Relaxed structures: ZnI2

In a sheet of ZnI2, every I atom was replaced by Cl or Br. Each began in the structure of ZnI2, and the atoms and the in-plane lattice relaxed within its symmetry.

A sheet of ZnI2, relaxed in PBEsol (Quantum ESPRESSO):
3
Lattice="3.9977 0 0 -1.9989 3.4621 0 0 0 16.2654" pbc="T T F"
I 0 2.308 6.521
Zn 0 0 8.133
I 1.999 1.154 9.744

A sheet of ZnI2, relaxed in vdW-DF-C09 (SIESTA):
3
Lattice="4.0295 0 0 -2.0147 3.4896 0 0 0 16.2654" pbc="T T F"
I 0 2.326 6.48
Zn 0 0 8.133
I 2.015 1.163 9.785

A sheet of ZnCl2, relaxed in r2SCAN (GPAW):
3
Lattice="3.5444 0 0 -1.7722 3.0696 0 0 0 15.8248" pbc="T T F"
Cl 0 2.046 6.547
Zn 0 0 7.912
Cl 1.772 1.023 9.278

A sheet of ZnCl2, relaxed in vdW-DF-C09 (SIESTA):
3
Lattice="3.5306 0 0 -1.7653 3.0576 0 0 0 15.8248" pbc="T T F"
Cl 0 2.038 6.514
Zn 0 0 7.912
Cl 1.765 1.019 9.311

A sheet of ZnBr2, relaxed in PBEsol (Quantum ESPRESSO):
3
Lattice="3.7085 0 0 -1.8542 3.2117 0 0 0 15.9967" pbc="T T F"
Br 0 2.141 6.525
Zn 0 0 7.998
Br 1.854 1.071 9.472

A sheet of ZnBr2, relaxed in LDA (GPAW):
3
Lattice="3.6537 0 0 -1.8269 3.1642 0 0 0 15.9967" pbc="T T F"
Br 0 2.109 6.539
Zn 0 0 7.998
Br 1.827 1.055 9.457

A sheet of ZnBr2, relaxed in vdW-DF-C09 (SIESTA):
3
Lattice="3.731 0 0 -1.8655 3.2311 0 0 0 15.9967" pbc="T T F"
Br 0 2.154 6.488
Zn 0 0 7.998
Br 1.865 1.077 9.509
